Crystal record: Hf4FeSi (P4/mcc)

The starting structure is a calculated one from the Alexandria database (agm002187523).

How was it computed?
Structure relaxed by r2SCAN in our DFT code. Also run on that structure: the hybrid HSE06 (our DFT code). Relaxed separately: PBEsol (our DFT code) and the machine-learned potential SevenNet-l3i5.

Computing times, on virtual CPUs of a shared AMD EPYC server
Method | k-points | One run
r2SCAN (our DFT code) | 5×5×6 | 82 s on 1 CPU
r2SCAN (VASP) | 5×5×6 | not given
PBEsol (our DFT code) | 5×5×6 | 60 s on 1 CPU
r2SCAN+rVV10 (our DFT code) | 5×5×6 | 70 s on 1 CPU
mBEEF (VASP) | 5×5×6 | not given
HSE12s (our DFT code) | 5×5×6 | 82 s on 8 CPUs
HSE06 (our DFT code) | 5×5×6 | 73 s on 8 CPUs
SevenNet-l3i5 | n/a | under 1 s on 1 CPU
One run is the wall time to compute the 12-atom cell from scratch, at fixed geometry with those k-points, plus any analysis of its bands, orbitals and charges, which differs between methods.

The properties listed below are for a state with no moment on Fe. HSE06 tends to make a metal's bands too wide and its moments too large, so a GGA is often nearer to measurement. The density of states is a broadened average over interpolated bands, and can be 20% or more from the value at the Fermi level itself.

Where are the atoms?
The crystal is tetragonal (P4/mcc). Its primitive cell in extended XYZ format, in Å:
12
Lattice="6.3675 0 0 0 6.3675 0 0 0 5.4872" pbc="T T T"
Si 3.184 3.184 1.372
Si 3.184 3.184 4.115
Fe 0 0 1.372
Fe 0 0 4.115
Hf 1.003 2.023 0
Hf 5.364 4.345 0
Hf 4.345 1.003 0
Hf 2.023 5.364 0
Hf 1.003 4.345 2.744
Hf 5.364 2.023 2.744
Hf 4.345 5.364 2.744
Hf 2.023 1.003 2.744

What does the calculation predict?
Property | r2SCAN | HSE06 | PBEsol | SevenNet-l3i5
Formation energy (eV/atom) | −0.333 | n/a | −0.450 | −0.457
Volume per atom (Å³) | 18.54 | n/a | 18.00 | 18.59
Bulk modulus (GPa) | n/a | n/a | 133 | 139
Density of states within 0.4 eV of E_F (states/eV per atom) | 0.92 | 0.67 | 1.08 | n/a
Shear modulus (GPa) | n/a | n/a | 41 | 24
Debye temperature from elasticity (K) | n/a | n/a | 233 | 183
Highest phonon at Γ (cm⁻¹) | n/a | n/a | 320 | 294

It has no band gap in r2SCAN. It has none in HSE12s or HSE06 either.

What is known of its stability?
At 0 K, PBEsol finds no imaginary vibration at the zone centre.